Relaxed structures from a DFT study of Mg on Dy's site in Dy2O3 (Ia-3)

They can include metastable forms and reference structures, such as a clean host or a free molecule. Learned potentials proposed many of the starting structures, and made any amorphous part.

A periodic cell (Dy31MgO48, charge -1), relaxed in r2SCAN:
80
Lattice="0 0 -10.5989 0 10.5989 0 10.5989 0 0" pbc="T T T"
Mg 0.004 0.015 -10.586
Dy 7.999 2.262 -10.593
O 3.817 1.376 -9.552
O 6.804 3.923 -9.558
O 1.494 6.682 -9.566
O 9.12 9.232 -9.588
O 9.593 1.47 -9.236
O 1.047 3.817 -9.225
O 6.346 6.802 -9.234
O 4.249 9.109 -9.229
O 6.681 1.035 -9.106
O 3.93 4.257 -9.097
O 9.226 6.348 -9.113
O 1.361 9.597 -9.134
Dy 5.308 2.647 -8.3
Dy 0.007 8.001 -8.342
Dy 2.97 0.002 -7.974
Dy 2.299 5.309 -7.954
Dy 7.61 5.302 -7.961
Dy 8.334 10.589 -8.001
Dy 0.001 2.628 -7.63
Dy 5.296 7.958 -7.615
O 1.376 1.048 -6.784
O 9.229 4.25 -6.806
O 3.925 6.347 -6.797
O 6.675 9.555 -6.807
O 4.257 1.505 -6.67
O 6.347 3.805 -6.674
O 1.042 6.805 -6.68
O 9.564 9.104 -6.683
O 9.108 1.372 -6.352
O 6.792 6.671 -6.35
O 3.794 9.23 -6.352
O 1.503 3.931 -6.344
Dy 5.297 0 -5.301
Dy 10.597 0.001 -5.302
Dy 2.646 2.3 -5.292
Dy 7.957 2.985 -5.304
Dy 5.297 5.299 -5.302
Dy 10.598 5.299 -5.303
Dy 2.639 7.612 -5.3
Dy 7.95 8.297 -5.312
O 6.802 1.368 -4.254
O 3.803 3.927 -4.254
O 9.092 6.665 -4.263
O 1.487 9.228 -4.258
O 1.033 1.494 -3.918
O 9.554 3.793 -3.925
O 4.249 6.793 -3.93
O 6.339 9.092 -3.935
O 3.92 1.043 -3.796
O 6.671 4.251 -3.808
O 1.367 6.347 -3.8
O 9.22 9.551 -3.82
Dy 5.301 2.639 -2.989
Dy -0.001 7.97 -2.974
Dy 2.259 0.006 -2.6
Dy 7.627 -0.001 -2.63
Dy 2.986 5.296 -2.643
Dy 8.296 5.289 -2.649
Dy 10.588 2.598 -2.263
Dy 5.288 7.951 -2.304
O 9.23 1.012 -1.476
O 1.371 4.249 -1.491
O 6.665 6.34 -1.508
O 3.919 9.566 -1.497
O 6.346 1.49 -1.372
O 4.249 3.794 -1.371
O 9.549 6.782 -1.38
O 1.019 9.114 -1.376
O 6.78 9.222 -1.052
O 1.466 1.359 -1.003
O 9.104 3.918 -1.035
O 3.792 6.675 -1.045
Dy 5.299 -0.001 -0.002
Dy 2.627 2.968 0
Dy -0.001 5.3 -0.003
Dy 5.299 5.298 -0.004
Dy 7.969 7.63 -0.005
Dy 2.599 8.334 -0.014

A periodic cell (Dy31MgO48, charge +1), relaxed in r2SCAN:
80
Lattice="0 0 -10.5989 0 10.5989 0 10.5989 0 0" pbc="T T T"
Dy 0.004 5.284 -10.596
Dy 2.853 8.157 -10.571
O 1.211 9.604 -9.792
O 3.823 1.382 -9.562
O 6.812 3.921 -9.553
O 9.069 9.259 -9.559
O 1.515 6.696 -9.535
O 9.558 1.502 -9.243
O 1.048 3.822 -9.217
O 6.322 6.802 -9.233
O 4.226 9.106 -9.176
O 6.666 1.038 -9.112
O 3.938 4.273 -9.104
O 9.228 6.375 -9.091
Dy 10.544 7.96 -8.399
Dy 5.318 2.671 -8.31
Dy 8.312 0.004 -7.978
Dy 3.07 0.075 -7.933
Dy 2.309 5.306 -7.936
Dy 7.609 5.297 -7.949
Dy 10.594 2.627 -7.634
Dy 5.308 7.935 -7.577
O 1.372 0.95 -6.859
O 9.23 4.242 -6.818
O 3.916 6.36 -6.771
O 6.676 9.557 -6.794
O 4.243 1.467 -6.701
O 6.347 3.797 -6.676
O 1.032 6.832 -6.689
O 9.601 9.102 -6.7
O 9.146 1.355 -6.316
O 1.495 3.903 -6.346
O 6.808 6.666 -6.339
O 3.772 9.247 -6.329
Dy 2.644 2.302 -5.296
Dy 7.963 2.98 -5.305
Dy 0.005 5.288 -5.331
Dy 5.301 5.29 -5.304
Dy 2.631 7.621 -5.272
Dy 7.963 8.303 -5.333
Dy 0.011 10.581 -5.276
Dy 5.315 10.582 -5.281
O 6.798 1.362 -4.257
O 3.808 3.898 -4.278
O 9.133 6.693 -4.24
O 6.357 9.09 -3.952
O 1.499 9.21 -4.014
O 1.058 1.499 -3.941
O 9.553 3.811 -3.94
O 4.239 6.777 -3.941
O 3.914 1.035 -3.778
O 6.677 4.251 -3.803
O 1.351 6.333 -3.804
O 9.23 9.529 -3.809
Dy 5.311 2.645 -2.994
Dy 10.521 7.877 -3.013
Dy 2.989 5.257 -2.676
Dy 2.338 0.094 -2.565
Dy 8.291 5.279 -2.648
Dy 7.627 10.596 -2.64
Dy 5.326 7.927 -2.353
Dy 10.591 2.637 -2.297
O 9.22 1.038 -1.488
O 1.363 4.276 -1.489
O 6.69 6.345 -1.51
O 3.906 9.496 -1.485
O 6.336 1.483 -1.375
O 4.246 3.774 -1.383
O 9.575 6.812 -1.357
O 3.853 6.608 -1.092
O 6.771 9.224 -1.068
O 1.435 1.41 -1.031
O 9.102 3.935 -1.04
O 1.007 9.239 -0.694
Dy 5.319 0.012 -0.013
Mg 10.387 0.264 -0.024
Dy 7.96 2.295 -0.001
Dy 2.624 2.983 -0.001
Dy 5.335 5.255 -0.024
Dy 7.94 7.646 -0.001

A periodic cell (Dy31MgO48, charge +3), relaxed in r2SCAN:
80
Lattice="0 0 -10.5989 0 10.5989 0 10.5989 0 0" pbc="T T T"
Dy 2.634 2.981 -10.593
Dy 0.005 5.285 -10.596
Dy 2.861 8.136 -10.566
O 1.175 9.601 -9.798
O 3.815 1.376 -9.568
O 9.095 9.281 -9.583
O 6.804 3.92 -9.548
O 1.511 6.697 -9.528
O 9.542 1.514 -9.244
O 1.053 3.817 -9.219
O 6.326 6.801 -9.239
O 4.221 9.1 -9.179
O 6.661 1.041 -9.112
O 3.933 4.268 -9.11
O 9.226 6.377 -9.089
Dy 10.546 7.935 -8.376
Dy 5.314 2.667 -8.298
Dy 8.302 0.013 -7.97
Dy 3.064 0.071 -7.919
Dy 2.315 5.303 -7.937
Dy 7.609 5.296 -7.947
Dy 0 2.629 -7.63
Dy 5.311 7.935 -7.583
O 1.369 0.958 -6.854
O 9.231 4.239 -6.815
O 3.914 6.357 -6.771
O 6.68 9.559 -6.798
O 4.243 1.464 -6.702
O 6.347 3.797 -6.673
O 1.028 6.836 -6.684
O 9.598 9.103 -6.707
O 9.138 1.352 -6.325
O 1.498 3.91 -6.349
O 6.804 6.668 -6.344
O 3.778 9.244 -6.327
Dy 2.647 2.305 -5.303
Dy 7.956 2.975 -5.308
Dy 0.005 5.286 -5.331
Dy 5.302 5.286 -5.308
Dy 2.641 7.631 -5.269
Dy 7.963 8.297 -5.332
Dy 0.016 10.584 -5.275
Dy 5.314 10.586 -5.287
O 6.798 1.361 -4.253
O 3.811 3.903 -4.274
O 9.135 6.692 -4.244
O 6.359 9.088 -3.951
O 1.497 9.21 -4.019
O 1.062 1.498 -3.936
O 9.556 3.809 -3.94
O 4.243 6.779 -3.941
O 3.914 1.041 -3.782
O 6.684 4.251 -3.801
O 1.355 6.328 -3.802
O 9.231 9.531 -3.812
Dy 5.313 2.643 -2.995
Dy 10.52 7.874 -3.016
Dy 2.991 5.26 -2.676
Dy 8.293 5.286 -2.652
Dy 2.351 0.086 -2.583
Dy 7.631 10.597 -2.65
Dy 5.32 7.928 -2.354
Dy 10.582 2.639 -2.312
O 9.216 1.044 -1.489
O 1.367 4.255 -1.495
O 6.702 6.356 -1.506
O 3.901 9.49 -1.485
O 6.334 1.479 -1.372
O 4.245 3.767 -1.383
O 9.589 6.819 -1.35
O 3.859 6.603 -1.091
O 6.783 9.221 -1.064
O 1.42 1.397 -1.024
O 9.1 3.94 -1.044
O 1.033 9.281 -0.66
Dy 5.31 0.003 -0.009
Mg 10.359 0.276 -0.019
Dy 7.945 2.314 -0.006
Dy 5.341 5.255 -0.027
Dy 7.945 7.634 -0.008

A periodic cell (Dy31MgO48, atomic moments summing to 0.9 μB), relaxed in r2SCAN:
80
Lattice="0 0 -10.5989 0 10.5989 0 10.5989 0 0" pbc="T T T"
Dy 7.992 2.268 -10.593
Dy 2.631 2.972 -10.597
O 3.817 1.379 -9.553
O 6.804 3.922 -9.556
O 1.494 6.685 -9.562
O 9.12 9.236 -9.587
O 9.595 1.468 -9.243
O 1.047 3.818 -9.223
O 6.347 6.802 -9.232
O 4.245 9.112 -9.227
O 6.682 1.038 -9.104
O 3.928 4.256 -9.097
O 9.226 6.352 -9.112
O 1.351 9.607 -9.14
Dy 5.309 2.649 -8.297
Dy 0.005 7.998 -8.336
Dy 2.973 0.006 -7.971
Dy 2.304 5.311 -7.951
Dy 7.613 5.301 -7.958
Dy 8.329 10.592 -7.993
Dy 0.003 2.632 -7.629
Dy 5.297 7.958 -7.615
O 1.378 1.048 -6.782
O 9.23 4.249 -6.804
O 3.928 6.349 -6.797
O 6.678 9.556 -6.804
O 4.252 1.503 -6.671
O 6.346 3.803 -6.672
O 1.041 6.807 -6.68
O 9.563 9.105 -6.682
O 9.11 1.372 -6.354
O 3.794 9.233 -6.351
O 1.502 3.929 -6.345
O 6.796 6.671 -6.348
Dy 5.3 -0.001 -5.3
Dy 10.597 0.001 -5.299
Dy 2.647 2.305 -5.288
Dy 7.955 2.984 -5.302
Dy -0.001 5.299 -5.302
Dy 5.299 5.3 -5.3
Dy 2.642 7.614 -5.3
Dy 7.95 8.296 -5.31
O 3.802 3.929 -4.252
O 9.096 6.67 -4.254
O 6.802 1.367 -4.25
O 1.488 9.228 -4.244
O 1.036 1.495 -3.917
O 9.555 3.795 -3.923
O 4.249 6.796 -3.928
O 6.343 9.097 -3.93
O 3.92 1.043 -3.795
O 6.67 4.251 -3.805
O 1.365 6.35 -3.798
O 9.221 9.551 -3.817
Dy 5.301 2.643 -2.984
Dy 10.593 7.967 -2.971
Dy 2.267 0.009 -2.605
Dy 2.983 5.299 -2.643
Dy 8.293 5.289 -2.649
Dy 7.627 10.596 -2.63
Dy 10.591 2.606 -2.268
Dy 5.29 7.95 -2.304
O 9.24 1.005 -1.467
O 1.37 4.246 -1.49
O 6.668 6.343 -1.504
O 3.918 9.564 -1.496
O 6.353 1.49 -1.371
O 4.249 3.797 -1.369
O 9.549 6.781 -1.378
O 1.008 9.123 -1.358
O 1.468 1.359 -1.005
O 9.104 3.917 -1.037
O 3.794 6.678 -1.043
O 6.781 9.223 -1.049
Mg 0.003 0.015 -0.001
Dy 5.3 0.002 0.001
Dy -0.001 5.301 -0.001
Dy 5.299 5.299 -0.001
Dy 7.965 7.627 -0.004
Dy 2.61 8.331 -0.008

A periodic cell (Dy31MgO48, charge +2, atomic moments summing to 0.9 μB), relaxed in r2SCAN:
80
Lattice="0 0 -10.5989 0 10.5989 0 10.5989 0 0" pbc="T T T"
Mg 10.266 0.261 -10.555
Dy 2.662 2.996 -10.57
Dy 2.879 8.155 -10.543
O 3.801 1.367 -9.575
O 6.8 3.924 -9.554
O 1.499 6.718 -9.552
O 9.11 9.289 -9.586
O 1.277 9.704 -9.56
O 9.524 1.533 -9.241
O 1.054 3.828 -9.23
O 6.333 6.805 -9.243
O 4.247 9.102 -9.182
O 6.653 1.038 -9.116
O 3.93 4.265 -9.12
O 9.228 6.365 -9.109
Dy 10.536 7.946 -8.368
Dy 5.316 2.664 -8.303
Dy 8.304 0.01 -7.973
Dy 7.608 5.296 -7.955
Dy 3.06 0.057 -7.928
Dy 2.312 5.31 -7.945
Dy 10.597 2.628 -7.638
Dy 5.315 7.926 -7.582
O 1.374 0.96 -6.848
O 9.229 4.236 -6.824
O 3.916 6.351 -6.777
O 6.677 9.55 -6.806
O 4.243 1.467 -6.708
O 6.345 3.79 -6.683
O 1.026 6.827 -6.692
O 9.59 9.1 -6.7
O 1.503 3.908 -6.367
O 9.14 1.353 -6.326
O 6.804 6.661 -6.347
O 3.772 9.238 -6.327
Dy 0.006 5.269 -5.35
Dy 2.65 2.314 -5.319
Dy 7.954 2.974 -5.321
Dy 5.303 5.286 -5.31
Dy 2.647 7.606 -5.278
Dy 7.949 8.301 -5.341
Dy 0.002 10.586 -5.294
Dy 5.33 10.583 -5.305
O 6.801 1.36 -4.262
O 3.817 3.896 -4.277
O 9.123 6.673 -4.268
O 6.349 9.087 -3.954
O 1.503 9.197 -4.013
O 1.069 1.492 -3.937
O 9.557 3.793 -3.943
O 4.237 6.761 -3.936
O 3.931 1.035 -3.804
O 6.687 4.248 -3.81
O 1.353 6.305 -3.814
O 9.231 9.527 -3.821
Dy 10.503 7.848 -3.077
Dy 5.323 2.647 -3.002
Dy 2.387 0.087 -2.651
Dy 2.992 5.243 -2.681
Dy 8.283 5.285 -2.663
Dy 7.62 10.585 -2.649
Dy 5.324 7.919 -2.357
Dy 10.538 2.62 -2.334
O 9.216 1.026 -1.475
O 1.361 4.184 -1.507
O 6.708 6.353 -1.51
O 3.873 9.483 -1.49
O 6.332 1.477 -1.384
O 4.249 3.773 -1.382
O 9.618 6.845 -1.361
O 9.093 3.943 -1.059
O 3.844 6.608 -1.08
O 6.763 9.223 -1.069
O 1.418 1.357 -1.022
O 1.061 9.469 -0.402
Dy 5.324 0.009 -0.015
Dy 7.931 2.313 -0.007
Dy -0.001 5.277 -0.007
Dy 5.348 5.265 -0.028
Dy 7.949 7.657 -0.01

A periodic cell (Dy31MgO48, charge -1), relaxed in r2SCAN:
80
Lattice="0 0 -10.5989 0 10.5989 0 10.5989 0 0" pbc="T T T"
Dy 0.04 0.012 -10.564
Dy 5.258 0.009 -10.557
Dy 2.658 2.976 -10.587
Dy 5.295 5.299 -10.594
Dy 7.947 7.615 -10.594
Dy 2.661 8.326 -10.557
O 3.787 1.379 -9.561
O 6.793 3.928 -9.56
O 1.499 6.676 -9.555
O 9.117 9.234 -9.556
O 9.55 1.502 -9.224
O 1.04 3.806 -9.231
O 6.341 6.798 -9.229
O 4.26 9.116 -9.22
O 6.676 1.044 -9.1
O 3.919 4.262 -9.102
O 9.231 6.352 -9.103
O 1.41 9.582 -9.072
Dy 5.262 2.614 -8.291
Dy 0.03 7.977 -8.293
Dy 8.294 0 -7.951
Dy 2.302 5.3 -7.951
Dy 7.601 5.301 -7.952
Mg 2.964 10.589 -7.95
Dy 0.032 2.621 -7.61
Dy 5.261 7.987 -7.613
O 1.411 1.016 -6.828
O 9.231 4.247 -6.803
O 3.919 6.339 -6.799
O 6.676 9.554 -6.802
O 4.269 1.492 -6.678
O 6.344 3.803 -6.675
O 1.04 6.794 -6.671
O 9.552 9.097 -6.677
O 9.118 1.365 -6.345
O 1.5 3.923 -6.348
O 6.792 6.673 -6.342
O 3.777 9.227 -6.349
Dy 2.661 2.272 -5.347
Dy 7.947 2.985 -5.31
Dy 0.001 5.296 -5.304
Dy 5.295 5.298 -5.309
Dy 2.656 7.624 -5.314
Dy 7.942 8.297 -5.302
Dy 0.04 10.587 -5.337
Dy 5.258 10.591 -5.346
O 6.79 1.371 -4.264
O 3.801 3.923 -4.263
O 9.1 6.672 -4.256
O 1.495 9.218 -4.24
O 1.039 1.489 -3.943
O 9.549 3.802 -3.931
O 4.253 6.798 -3.929
O 6.338 9.097 -3.93
O 3.919 1.036 -3.81
O 6.672 4.254 -3.807
O 1.364 6.341 -3.8
O 9.228 9.556 -3.812
Dy 5.293 2.64 -3.005
Dy -0.001 7.956 -2.989
Dy 2.302 0.001 -2.651
Dy 7.597 0 -2.653
Dy 2.991 5.299 -2.652
Dy 8.289 5.299 -2.651
Dy 10.597 2.643 -2.315
Dy 5.293 7.958 -2.3
O 9.227 1.043 -1.493
O 1.365 4.257 -1.504
O 6.671 6.344 -1.497
O 3.919 9.561 -1.494
O 6.34 1.5 -1.376
O 4.254 3.801 -1.376
O 9.549 6.797 -1.373
O 1.04 9.11 -1.359
O 1.494 1.381 -1.063
O 9.101 3.928 -1.047
O 3.8 6.676 -1.04
O 6.792 9.227 -1.044
Dy 7.941 2.303 -0.003
Dy 0.001 5.302 -0.001

A periodic cell (Dy31MgO48, charge +1), relaxed in r2SCAN:
80
Lattice="0 0 -10.5989 0 10.5989 0 10.5989 0 0" pbc="T T T"
Dy 5.28 0.02 -10.573
Dy 2.667 2.975 -10.588
Dy 5.316 5.292 -10.593
Dy 7.954 7.627 -10.59
O 3.804 1.37 -9.555
O 6.782 3.93 -9.555
O 1.493 6.797 -9.505
O 9.175 9.238 -9.548
O 9.507 1.537 -9.248
O 1.034 3.84 -9.245
O 6.333 6.815 -9.231
O 4.173 9.15 -9.193
O 6.671 1.042 -9.094
O 3.916 4.268 -9.108
O 9.231 6.357 -9.071
O 1.24 10.099 -8.529
Dy 5.261 2.626 -8.291
Dy 10.557 7.925 -8.223
Dy 8.298 -0.001 -7.948
Dy 2.303 5.3 -7.949
Dy 7.585 5.3 -7.949
Mg 3.257 10.597 -7.949
Dy 10.557 2.675 -7.674
Dy 5.261 7.972 -7.606
O 1.243 0.496 -7.369
O 9.23 4.243 -6.827
O 3.916 6.33 -6.788
O 6.671 9.556 -6.803
O 4.175 1.45 -6.702
O 6.335 3.784 -6.667
O 1.035 6.761 -6.651
O 9.508 9.062 -6.648
O 1.493 3.803 -6.394
O 9.176 1.362 -6.348
O 6.781 6.668 -6.343
O 3.805 9.228 -6.342
Dy 2.756 2.346 -5.264
Dy 7.956 2.973 -5.307
Dy 0.009 5.277 -5.287
Dy 5.316 5.306 -5.304
Dy 2.667 7.624 -5.307
Dy 7.925 8.265 -5.291
Dy 10.578 10.508 -5.288
Dy 5.279 10.578 -5.323
O 6.807 1.367 -4.264
O 3.808 3.918 -4.255
O 9.133 6.667 -4.247
O 1.495 9.21 -4.205
O 1.069 1.486 -4.056
O 9.553 3.795 -3.938
O 4.262 6.792 -3.928
O 6.353 9.108 -3.926
O 3.947 1.057 -3.784
O 6.685 4.252 -3.807
O 1.376 6.329 -3.793
O 9.249 9.548 -3.803
Dy 5.334 2.647 -2.974
Dy 0.019 7.933 -2.956
Dy 2.33 0 -2.649
Dy 7.606 0.001 -2.65
Dy 3.005 5.3 -2.648
Dy 8.295 5.299 -2.649
Dy 0.017 2.665 -2.341
Dy 5.332 7.953 -2.325
O 9.248 1.049 -1.494
O 1.375 4.269 -1.507
O 6.684 6.347 -1.493
O 3.947 9.544 -1.513
O 6.351 1.489 -1.373
O 4.261 3.806 -1.371
O 9.552 6.804 -1.36
O 1.069 9.113 -1.24
O 1.495 1.388 -1.092
O 9.132 3.932 -1.05
O 3.809 6.681 -1.042
O 6.807 9.232 -1.036
Dy 10.577 0.092 -0.009
Dy 7.925 2.332 -0.008
Dy 0.009 5.323 -0.012
Dy 2.757 8.253 -0.035

A periodic cell (Dy31MgO48, charge +3), relaxed in r2SCAN:
80
Lattice="0 0 -10.5989 0 10.5989 0 10.5989 0 0" pbc="T T T"
Dy 5.293 0.015 -10.588
Dy 2.664 2.977 -10.59
Dy 7.956 7.626 -10.593
O 3.794 1.356 -9.538
O 6.778 3.929 -9.547
O 1.484 6.798 -9.498
O 9.192 9.233 -9.543
O 9.5 1.536 -9.25
O 1.04 3.844 -9.252
O 6.329 6.82 -9.231
O 4.157 9.153 -9.191
O 6.665 1.044 -9.094
O 3.919 4.257 -9.106
O 9.223 6.347 -9.07
O 1.22 10.126 -8.513
Dy 5.27 2.632 -8.285
Dy 10.542 7.9 -8.214
Dy 7.583 5.299 -7.951
Mg 3.304 -0.001 -7.943
Dy 2.305 5.302 -7.948
Dy 8.298 10.597 -7.947
Dy 10.548 2.697 -7.684
Dy 5.266 7.968 -7.61
O 1.238 0.481 -7.394
O 9.221 4.244 -6.827
O 3.918 6.337 -6.791
O 6.666 9.553 -6.803
O 4.164 1.449 -6.701
O 6.328 3.778 -6.662
O 1.039 6.757 -6.644
O 9.507 9.067 -6.644
O 9.195 1.362 -6.352
O 1.486 3.803 -6.401
O 6.78 6.669 -6.351
O 3.795 9.241 -6.356
Dy 2.75 2.361 -5.258
Dy 7.96 2.97 -5.305
Dy 0.011 5.273 -5.287
Dy 5.312 5.306 -5.299
Dy 2.662 7.63 -5.311
Dy 7.928 8.262 -5.288
Dy 10.57 10.502 -5.271
Dy 5.285 10.582 -5.311
O 6.808 1.363 -4.272
O 3.813 3.924 -4.249
O 9.136 6.664 -4.248
O 1.501 9.209 -4.205
O 1.071 1.485 -4.048
O 9.552 3.795 -3.939
O 4.26 6.798 -3.932
O 6.351 9.112 -3.925
O 3.948 1.06 -3.785
O 6.689 4.253 -3.812
O 1.38 6.33 -3.79
O 9.251 9.544 -3.798
Dy 5.335 2.649 -2.972
Dy 0.015 7.936 -2.949
Dy 7.613 0 -2.652
Dy 3.009 5.299 -2.648
Dy 8.295 5.3 -2.648
Dy 2.341 10.595 -2.648
Dy 0.013 2.663 -2.35
Dy 5.331 7.951 -2.325
O 9.251 1.053 -1.502
O 1.381 4.262 -1.507
O 6.688 6.35 -1.487
O 3.951 9.541 -1.508
O 6.353 1.485 -1.375
O 4.261 3.803 -1.368
O 9.552 6.806 -1.36
O 1.07 9.116 -1.246
O 1.501 1.389 -1.086
O 9.134 3.934 -1.052
O 3.814 6.677 -1.049
O 6.814 9.235 -1.033
Dy 10.565 0.094 -0.024
Dy 7.924 2.339 -0.011
Dy 0.008 5.328 -0.014
Dy 5.314 5.29 -0.001
Dy 2.748 8.237 -0.043

A periodic cell (Dy31MgO48, atomic moments summing to 0.8 μB), relaxed in r2SCAN:
80
Lattice="0 0 -10.5989 0 10.5989 0 10.5989 0 0" pbc="T T T"
Dy 0.036 0.021 -10.576
Dy 5.268 0.016 -10.577
Dy 2.645 2.973 -10.588
Dy 2.646 8.306 -10.591
O 6.788 3.93 -9.561
O 1.492 6.679 -9.56
O 9.133 9.233 -9.562
O 3.756 1.34 -9.514
O 9.548 1.499 -9.228
O 1.036 3.808 -9.234
O 6.328 6.808 -9.23
O 4.253 9.093 -9.235
O 6.672 1.044 -9.109
O 3.918 4.246 -9.104
O 9.222 6.353 -9.1
O 1.441 9.589 -9.058
Dy 5.268 2.614 -8.296
Dy 0.021 7.964 -8.293
Dy 2.299 5.294 -7.955
Dy 7.601 5.296 -7.952
Dy 8.292 10.596 -7.955
Mg 2.937 0.01 -7.943
Dy 0.021 2.628 -7.617
Dy 5.271 7.973 -7.607
O 1.418 1.012 -6.845
O 9.22 4.243 -6.807
O 3.917 6.348 -6.804
O 6.67 9.549 -6.803
O 4.254 1.493 -6.679
O 6.331 3.788 -6.679
O 1.038 6.787 -6.679
O 9.55 9.094 -6.685
O 9.119 1.361 -6.352
O 1.493 3.918 -6.353
O 3.753 9.252 -6.402
O 6.784 6.665 -6.348
Dy 2.649 2.282 -5.334
Dy 7.947 2.977 -5.307
Dy 5.288 5.295 -5.304
Dy 10.592 5.293 -5.305
Dy 2.643 7.62 -5.322
Dy 7.945 8.293 -5.304
Dy 0.032 10.582 -5.336
Dy 5.264 10.586 -5.339
O 6.78 1.363 -4.273
O 3.792 3.918 -4.266
O 9.097 6.669 -4.259
O 1.497 9.219 -4.249
O 1.037 1.485 -3.949
O 9.546 3.796 -3.936
O 4.246 6.797 -3.937
O 6.335 9.099 -3.933
O 3.918 1.034 -3.815
O 6.664 4.25 -3.812
O 1.363 6.341 -3.813
O 9.227 9.553 -3.816
Dy 5.291 2.64 -3.004
Dy 10.594 7.95 -2.992
Dy 2.981 5.296 -2.655
Dy 8.282 5.294 -2.656
Dy 2.303 10.597 -2.658
Dy 7.599 10.597 -2.657
Dy 10.594 2.644 -2.32
Dy 5.291 7.954 -2.309
O 9.23 1.036 -1.489
O 1.363 4.252 -1.502
O 6.666 6.346 -1.497
O 3.92 9.56 -1.494
O 6.335 1.495 -1.379
O 4.245 3.795 -1.375
O 9.542 6.797 -1.377
O 1.036 9.108 -1.361
O 1.498 1.377 -1.066
O 9.099 3.924 -1.052
O 3.797 6.675 -1.043
O 6.783 9.23 -1.037
Dy 7.943 2.304 -0.009
Dy 5.291 5.29 -0.007
Dy 10.592 5.298 -0.009
Dy 7.949 7.617 -0.002

A periodic cell (Dy31MgO48, charge +2, atomic moments summing to 0.9 μB), relaxed in r2SCAN:
80
Lattice="0 0 -10.5989 0 10.5989 0 10.5989 0 0" pbc="T T T"
Dy 5.293 0.018 -10.588
Dy 2.662 2.98 -10.597
Dy 7.958 7.624 -10.594
O 6.778 3.93 -9.55
O 3.796 1.361 -9.542
O 1.486 6.796 -9.502
O 9.191 9.235 -9.543
O 9.506 1.534 -9.25
O 1.038 3.844 -9.252
O 6.328 6.821 -9.23
O 4.162 9.153 -9.194
O 6.667 1.043 -9.095
O 3.917 4.255 -9.105
O 9.223 6.35 -9.07
O 1.243 10.105 -8.521
Dy 5.272 2.629 -8.287
Dy 10.547 7.903 -8.214
Dy 7.582 5.298 -7.953
Dy 8.296 -0.001 -7.948
Dy 2.304 5.301 -7.949
Mg 3.278 10.597 -7.941
Dy 10.546 2.697 -7.685
Dy 5.265 7.97 -7.605
O 1.245 0.493 -7.381
O 9.222 4.248 -6.826
O 3.917 6.335 -6.791
O 6.668 9.553 -6.803
O 4.165 1.452 -6.7
O 6.328 3.78 -6.664
O 1.038 6.757 -6.646
O 9.508 9.066 -6.647
O 9.193 1.362 -6.352
O 1.487 3.803 -6.399
O 6.779 6.668 -6.35
O 3.8 9.238 -6.349
Dy 2.75 2.359 -5.253
Dy 7.96 2.971 -5.305
Dy 0.009 5.274 -5.284
Dy 5.314 5.309 -5.297
Dy 2.663 7.627 -5.307
Dy 7.928 8.263 -5.287
Dy 10.571 10.5 -5.27
Dy 5.287 10.579 -5.313
O 6.808 1.365 -4.269
O 3.813 3.923 -4.253
O 9.134 6.665 -4.248
O 1.499 9.209 -4.204
O 1.07 1.482 -4.051
O 9.552 3.792 -3.94
O 4.259 6.796 -3.929
O 6.352 9.11 -3.924
O 3.95 1.059 -3.787
O 6.687 4.251 -3.811
O 1.378 6.33 -3.791
O 9.247 9.546 -3.798
Dy 5.333 2.649 -2.972
Dy 0.014 7.935 -2.951
Dy 7.607 0 -2.65
Dy 3.007 5.298 -2.648
Dy 8.294 5.301 -2.649
Dy 2.339 10.598 -2.649
Dy 0.016 2.666 -2.346
Dy 5.333 7.95 -2.325
O 9.249 1.052 -1.502
O 1.377 4.268 -1.506
O 6.685 6.348 -1.488
O 3.951 9.541 -1.509
O 6.353 1.489 -1.374
O 4.262 3.805 -1.369
O 9.551 6.806 -1.359
O 1.071 9.116 -1.245
O 1.5 1.389 -1.09
O 9.132 3.932 -1.054
O 3.812 6.678 -1.045
O 6.811 9.234 -1.029
Dy 10.569 0.096 -0.027
Dy 7.927 2.338 -0.01
Dy 0.004 5.326 -0.016
Dy 5.315 5.29 0
Dy 2.749 8.241 -0.045
